Relaxed structures: Pd3Ru2PtSi3

In Pd3Ru2PtSi3, every Pd atom was replaced by Co or Ir. Each began in the structure of Pd3Ru2PtSi3, and the atoms and the lattice relaxed within its symmetry.

Co3Ru2PtSi3 (Amm2), held on the lattice of Pd3Ru2PtSi3, spin-polarized, relaxed in PBEsol (VASP):
{"group": "Amm2", "cell": {"a": 3.685, "b": 10.726, "c": 6.344}, "sites": [["Co", "2b", 0.5, 0, 0.3868], ["Co", "4e", 0.5, 0.2072, 0.8113], ["Pt", "2a", 0, 0, 0.7334], ["Ru", "4d", 0, 0.1311, 0.1326], ["Si", "2b", 0.5, 0, 0.0065], ["Si", "4d", 0, 0.1677, 0.4927]]}
